Computed properties of TiVC (Cmmm)

The starting structure is that of Ti2N (P4_2/mnm), with half of the Ti replaced by V and N replaced by C in one ordered arrangement.

The geometry is from r2SCAN (our DFT code, 500 eV cutoff) under symmetry constraints. Values from PBEsol (our DFT code) follow a separate relaxation.

Computing times, on virtual CPUs of a shared AMD EPYC server
Method | k-points | One run
r2SCAN (our DFT code) | 8×8×12 | 37 s on 1 CPU
PBEsol (our DFT code) | 8×8×12 | 30 s on 1 CPU
r2SCAN+SOC (our DFT code) | 8×8×12 | 90 s on 1 CPU
r2SCAN-L (VASP) | 8×8×12 | not given
HSE06 (our DFT code) | 7×7×10 | 39 s on 4 CPUs
HISS (our DFT code) | 7×7×10 | 38 s on 4 CPUs
PBEsol+DMFT (w2dynamics) | 14×8×8 | not given
One run is the wall time to compute the 6-atom cell from scratch, at fixed geometry with those k-points, plus any analysis of its bands, orbitals and charges, which differs between methods. DMFT's k-points and times are for primitive cells, which can have fewer atoms, and one run covers its bands and all the iterations of its loop.

The formation energy's elemental references include diamond-cubic C. The plasma energy is the unscreened one, from the bands' slopes on the Fermi surface, which was sampled on a fine grid of its own, and not on the k-mesh. It is not the plasmon's energy, which is shifted by transitions between bands. Among metals that have been measured, Drude fits to optical data mostly come within 10% of such values for simple and noble metals. They are up to about 40% lower for transition metals and their compounds, and lower still for strongly correlated ones. The mean over directions is a root mean square. The product ρλ of resistivity and mean free path follows from the Fermi surface alone, which was sampled on a fine grid of its own, and not on the k-mesh. It assumes one mean free path λ for all electrons, and gives neither ρ nor λ by itself. The smaller it is, the less resistivity a thin film's or wire's surfaces add. As a guide to real films it is rough: among metals that have been measured, fits to resistivity against thickness match it for some, and are larger for most, at times tenfold. The mean over directions is a harmonic one.

Property | r2SCAN | PBEsol
Formation energy (eV/atom) | −0.686 | −0.628
Volume per atom (Å³) | 12.01 | 11.78
Drude plasma energy (mean over directions), in eV | 3.75 | 3.66
Resistivity times mean free path, ρλ (mean over directions), in 10⁻¹⁶ Ω m² | 12.8 | 12.7

It has no band gap in r2SCAN, and the states at the Fermi level are mainly V d and Ti d. It has none in HSE06 or HISS either. Dynamical mean-field theory (PBEsol+DMFT in w2dynamics; U = 3.7 eV and J = 0.57 eV on Ti d; U = 4.9 eV and J = 0.64 eV on V d) describes the paramagnet at 600 K. Such results depend on U and J. The paramagnet is a Fermi liquid. It has a mass enhancement of 1.2 and no large unscreened d moment.

At 0 K, PBEsol finds it unstable, with imaginary vibration at the zone centre (down to 42i cm⁻¹).

data_TiVC
_symmetry_space_group_name_H-M 'Cmmm'
_symmetry_Int_Tables_number 65
_cell_length_a 6.662
_cell_length_b 7.132
_cell_length_c 3.032
_cell_angle_alpha 90
_cell_angle_beta 90
_cell_angle_gamma 90
loop_
_atom_site_label
_atom_site_fract_x
_atom_site_fract_y
_atom_site_fract_z
C1 0 0.5 0.5
C2 0 0 0
Ti1 0 0.2044 0.5
V1 0.2995 0 0